Relaxed structures: W2Ir3Co3

Biaxial strain was applied to W2Ir3Co3 in the (11-20) plane. Positive strain is tensile. The atoms and the rest of the lattice relaxed, so that the only stress is the imposed one.

W2Ir3Co3 (P-6m2), -1.5% biaxial strain in the (11-20) plane, spin-polarized, relaxed in PBEsol (VASP):
{"group": "Amm2", "cell": {"a": 4.122, "b": 5.415, "c": 9.131}, "sites": [["Co", "2a", 0, 0, 0.4977], ["Co", "4d", 0, 0.2452, 0.252], ["Ir", "2b", 0.5, 0, 0.8285], ["Ir", "4e", 0.5, 0.2421, 0.5849], ["W", "2a", 0, 0, 0.0012], ["W", "2b", 0.5, 0, 0.3322]]}

W2Ir3Co3 (P-6m2), -0.75% biaxial strain in the (11-20) plane, spin-polarized, relaxed in PBEsol (VASP):
{"group": "Amm2", "cell": {"a": 4.153, "b": 5.382, "c": 9.201}, "sites": [["Co", "2a", 0, 0, 0.4975], ["Co", "4d", 0, 0.2456, 0.2516], ["Ir", "2b", 0.5, 0, 0.8287], ["Ir", "4e", 0.5, 0.2428, 0.5853], ["W", "2a", 0, 0, 0.0006], ["W", "2b", 0.5, 0, 0.3328]]}

W2Ir3Co3 (P-6m2), +0.75% biaxial strain in the (11-20) plane, spin-polarized, relaxed in PBEsol (VASP):
{"group": "Amm2", "cell": {"a": 4.216, "b": 5.325, "c": 9.34}, "sites": [["Co", "2a", 0, 0, 0.5028], ["Co", "4d", 0, 0.2464, 0.7489], ["Ir", "2b", 0.5, 0, 0.1709], ["Ir", "4e", 0.5, 0.2438, 0.4142], ["W", "2a", 0, 0, 0.0005], ["W", "2b", 0.5, 0, 0.6663]]}

W2Ir3Co3 (P-6m2), +1.5% biaxial strain in the (11-20) plane, spin-polarized, relaxed in PBEsol (VASP):
{"group": "Amm2", "cell": {"a": 4.247, "b": 5.301, "c": 9.409}, "sites": [["Co", "2a", 0, 0, 0.5029], ["Co", "4d", 0, 0.2468, 0.7491], ["Ir", "2b", 0.5, 0, 0.1708], ["Ir", "4e", 0.5, 0.2441, 0.414], ["W", "2a", 0, 0, 0.0009], ["W", "2b", 0.5, 0, 0.6659]]}

W2Ir3Co3 (P-6m2), +1.5% biaxial strain in the (11-20) plane, other dimensions held, spin-polarized, relaxed in PBEsol (VASP):
{"group": "Amm2", "cell": {"a": 4.247, "b": 5.352, "c": 9.409}, "sites": [["Co", "2a", 0, 0, 0.503], ["Co", "4d", 0, 0.2463, 0.7488], ["Ir", "2b", 0.5, 0, 0.1709], ["Ir", "4e", 0.5, 0.2439, 0.4142], ["W", "2a", 0, 0, 0.0006], ["W", "2b", 0.5, 0, 0.6662]]}
